Crystal record: PbZnCdSn2S5 (I4mm)

This crystal was built from PbCd2Sn2S5 (I4/mmm; itself made from PbSn4Te5 by substitution) by replacing 50% of the Cd by Hg in an ordered pattern, then replacing Hg by Zn.

The DFT code relaxed the cell in PBE, with the DFT code's soft PAW datasets, plane waves to 420 eV, Gaussian smearing of 0.1 eV. A copy was also relaxed with the machine-learned potential PET-OMAD-S.

Computing times, on virtual CPUs of a shared Intel Xeon (Granite Rapids) server
Method | k-points | One run
PBE | 10×10×10 | 4.5 min on 2 CPUs
PET-OMAD-S | n/a | under 1 s on 1 CPU
One run is the wall time to compute the 10-atom cell from scratch, at fixed geometry with those k-points, plus any analysis of its bands, orbitals and charges, which differs between methods.

A machine-learned potential finds that this structure, once disturbed, distorts and gains at least 49 meV per atom. The density of states is a broadened average over interpolated bands, and can be 20% or more from the value at the Fermi level itself. The formation energy's elemental references include the S8 molecule.

Method | Formation energy (eV/atom) | Volume per atom (Å³) | Density of states at E_F (states/eV per atom)
PBE | −0.446 | 23.44 | 0.02
PET-OMAD-S | −0.478 | 21.93 | n/a

It has no band gap in PBE.

At 0 K, PET-OMAD-S finds it unstable, with imaginary vibration at the zone centre (down to 132i cm⁻¹).

The crystal is tetragonal (I4mm). Its primitive cell in JSON:
{"lattice_angstrom": [[-2.0456, 2.0456, 14.0024], [2.0456, -2.0456, 14.0024], [2.0456, 2.0456, -14.0024]], "species": ["S", "S", "S", "S", "S", "Zn", "Cd", "Sn", "Sn", "Pb"], "fractional": [[0.1079, 0.1079, 0.0], [0.509, 0.509, 0.0], [0.8817, 0.8817, 0.0], [0.2963, 0.2963, 0.0], [0.712, 0.712, 0.0], [0.796, 0.796, 0.0], [0.2038, 0.2038, 0.0], [0.3878, 0.3878, 0.0], [0.6069, 0.6069, 0.0], [0.9986, 0.9986, 0.0]]}